Computed properties of La3Cu2Ge4 (C2/m)

The starting structure is a calculated one, made by putting other elements into a structure from the Materials Project or the Crystallography Open Database and relaxing it with the learned potential PET-OMat.

Structure relaxed by r2SCAN in the program VASP. Relaxed separately: PBEsol (Quantum ESPRESSO) and the machine-learned potential MACE-MPA-0.

Computing times, on virtual CPUs of a shared Intel Xeon server
Method | k-points | One run
r2SCAN (VASP) | 8×8×4 | not given
PBEsol (Quantum ESPRESSO) | 8×8×4 | 6.6 min on 16 CPUs
MACE-MPA-0 | n/a | under 1 s on 1 CPU
One run is the wall time to compute the 9-atom cell from scratch, at fixed geometry with those k-points, plus any analysis of its bands, orbitals and charges, which differs between methods.

The density of states is a broadened average over interpolated bands, and can be 20% or more from the value at the Fermi level itself. The k-mesh alone can make changes of about 3% in the density of states, so its trend here is hardly resolved.

The crystal is monoclinic (C2/m). Its primitive cell in POSCAR format:
La3Cu2Ge4
1.0
5.6809 -2.1233 0.0401
5.6809 2.1233 0.0401
-1.4192 0 8.3549
Cu Ge La
2 4 3
Direct
0.3904 0.3904 0.7173
0.6096 0.6096 0.2827
0.0621 0.0621 0.386
0.9379 0.9379 0.614
0.2854 0.2854 0.9377
0.7146 0.7146 0.0623
0 0 0
0.3391 0.3391 0.3332
0.6609 0.6609 0.6668

At 0 K, MACE-MPA-0 finds no imaginary vibration in a supercell of 72 atoms.

Property | Method and value
Formation energy (eV/atom) | r2SCAN gives −0.829, PBEsol gives −0.766, MACE-MPA-0 gives −0.739
Volume per atom (Å³) | r2SCAN gives 22.42, PBEsol gives 21.65, MACE-MPA-0 gives 22.82
Bulk modulus (GPa) | MACE-MPA-0 gives 68
Density of states at E_F (states/eV per atom) | r2SCAN gives 0.42, PBEsol gives 0.44

It has no band gap in r2SCAN.